Relaxed structures: Ta3VO10

Biaxial strain was applied to Ta3VO10 in the (100) plane. Positive strain is tensile. Indices refer to the conventional cell of the ordered crystal (Amm2). On the tetragonal axes of the simpler crystal in which V and Ta aren't told apart, (100) is of the type {110}. The atoms and the rest of the lattice relaxed, so that the only stress is the imposed one.

Ta3VO10 (Amm2), +0.75% biaxial strain in the (100) plane, relaxed in PBE (VASP):
{"group": "Amm2", "cell": {"a": 7.072, "b": 7.16, "c": 9.417}, "sites": [["O", "2a", 0, 0, 0.9935], ["O", "2b", 0.5, 0, 0.5139], ["O", "4c", 0.2164, 0, 0.3135], ["O", "4c", 0.2871, 0, 0.7923], ["O", "4d", 0, 0.2219, 0.6876], ["O", "4e", 0.5, 0.2244, 0.2037], ["Ta", "2a", 0, 0, 0.2007], ["Ta", "2a", 0, 0, 0.792], ["Ta", "2b", 0.5, 0, 0.3053], ["V", "2b", 0.5, 0, 0.7005]]}

Ta3VO10 (Amm2), +1.5% biaxial strain in the (100) plane, relaxed in PBE (VASP):
{"group": "Amm2", "cell": {"a": 7.068, "b": 7.214, "c": 9.487}, "sites": [["O", "2a", 0, 0, 0.9933], ["O", "2b", 0.5, 0, 0.5135], ["O", "4c", 0.2162, 0, 0.3119], ["O", "4c", 0.2871, 0, 0.7901], ["O", "4d", 0, 0.2226, 0.6908], ["O", "4e", 0.5, 0.2242, 0.2054], ["Ta", "2a", 0, 0, 0.1997], ["Ta", "2a", 0, 0, 0.7927], ["Ta", "2b", 0.5, 0, 0.3053], ["V", "2b", 0.5, 0, 0.699]]}

Ta3VO10 (Amm2), +2.25% biaxial strain in the (100) plane, relaxed in PBE (VASP):
{"group": "Amm2", "cell": {"a": 7.064, "b": 7.267, "c": 9.558}, "sites": [["O", "2a", 0, 0, 0.9931], ["O", "2b", 0.5, 0, 0.5132], ["O", "4c", 0.216, 0, 0.3105], ["O", "4c", 0.2871, 0, 0.7878], ["O", "4d", 0, 0.2233, 0.6941], ["O", "4e", 0.5, 0.2237, 0.2069], ["Ta", "2a", 0, 0, 0.1989], ["Ta", "2a", 0, 0, 0.7934], ["Ta", "2b", 0.5, 0, 0.3052], ["V", "2b", 0.5, 0, 0.6976]]}

Ta3VO10 (Amm2), +2.25% biaxial strain in the (100) plane, other dimensions held, relaxed in PBE (VASP):
{"group": "Amm2", "cell": {"a": 7.077, "b": 7.267, "c": 9.558}, "sites": [["O", "2a", 0, 0, 0.9931], ["O", "2b", 0.5, 0, 0.5134], ["O", "4c", 0.2163, 0, 0.31], ["O", "4c", 0.2869, 0, 0.7875], ["O", "4d", 0, 0.2233, 0.6941], ["O", "4e", 0.5, 0.2239, 0.2074], ["Ta", "2a", 0, 0, 0.199], ["Ta", "2a", 0, 0, 0.7934], ["Ta", "2b", 0.5, 0, 0.3054], ["V", "2b", 0.5, 0, 0.6978]]}
